Relaxed structures: HfZr3O8

In HfZr3O8, one O atom in 16 (site 6 of 6) was replaced by N, F or P. All runs used one cell of 24 atoms, in which the atoms and the lattice relaxed.

N substituting for O (site 6 of 6) in HfZr3O8 (Pmm2), 1 in 16, spin-polarized, relaxed in PBE (Quantum ESPRESSO):
24
Lattice="-3.6603 0 -5.2331 3.6603 0 -5.2331 0 -7.2437 0" pbc="T T T"
O -0.024 -5.492 -8.859
O -0.024 -1.751 -8.859
Zr -1.83 -5.456 -7.832
Zr -1.83 -1.787 -7.832
O 1.83 -3.622 -6.98
O -1.83 -3.622 -6.807
O -1.83 0 -6.79
O 1.83 0 -6.788
O 0.022 -5.44 -6.247
O 0.022 -1.804 -6.247
Zr 0.017 -3.622 -5.233
Zr 3.643 -3.622 -5.233
Hf 0.018 0 -5.209
Hf 3.643 0 -5.209
N -1.83 -3.622 -4.265
O 1.83 -3.622 -4.217
O -1.83 0 -4.206
O 1.83 0 -4.199
O 0.024 -5.492 -3.625
O 0.024 -1.751 -3.625
Zr -1.83 -5.485 -2.652
Zr -1.83 -1.759 -2.652
O -0.022 -5.44 -1.014
O -0.022 -1.804 -1.014

F substituting for O (site 6 of 6) in HfZr3O8 (Pmm2), 1 in 16, relaxed in PBE (Quantum ESPRESSO):
24
Lattice="-3.4435 0.0632 -5.2055 3.4435 0.0632 -5.2055 0 -7.7636 0.0885" pbc="T T T"
O 0.028 -2.298 -8.729
O 0.028 -6.123 -8.64
Zr -1.735 -5.502 -7.653
Zr -1.735 -1.631 -7.748
Zr 1.708 -1.577 -7.732
Zr 1.708 -5.593 -7.586
O 1.708 -3.627 -6.768
O -1.735 -7.477 -6.68
O -1.735 -3.585 -6.673
O 1.708 -7.456 -6.642
O 0.017 -1.626 -6.223
O -0.027 -5.55 -6.098
Zr 0.087 -3.532 -5.285
Zr 3.329 -3.532 -5.285
Hf -0.019 -7.459 -5.167
O -1.735 -0.355 -4.253
F -1.735 -4.278 -4.208
O 1.708 -4.32 -4.194
O 1.708 -0.335 -4.24
O -0.055 -2.361 -3.523
O -0.055 -6.186 -3.434
O -0.044 -1.689 -1.017
O 0 -5.613 -0.893
Hf -0.008 -7.522 0.039

P substituting for O (site 6 of 6) in HfZr3O8 (Pmm2), 1 in 16, spin-polarized, relaxed in PBE (Quantum ESPRESSO):
24
Lattice="-3.6893 0 -5.3736 3.6893 0 -5.3736 0 -7.5078 0" pbc="T T T"
Hf -0.027 0 -10.629
O -0.048 -5.929 -8.978
O -0.048 -1.579 -8.978
Zr 1.845 -5.84 -8.056
Zr 1.845 -1.668 -8.056
Zr -1.845 -5.751 -8.017
Zr -1.845 -1.757 -8.017
O 1.845 -3.754 -7.29
O -1.845 -3.754 -7.206
O -1.845 0 -6.896
O 1.845 0 -6.886
O 0.083 -5.675 -6.382
O 0.083 -1.832 -6.382
Zr 0.206 -3.754 -5.7
Hf 0.027 0 -5.255
O 1.845 -3.754 -4.515
P -1.845 -3.754 -4.34
O -1.845 0 -4.265
O 1.845 0 -4.315
O 0.048 -5.929 -3.604
O 0.048 -1.579 -3.604
O -0.083 -5.675 -1.008
O -0.083 -1.832 -1.008
Zr -0.206 -3.754 -0.327
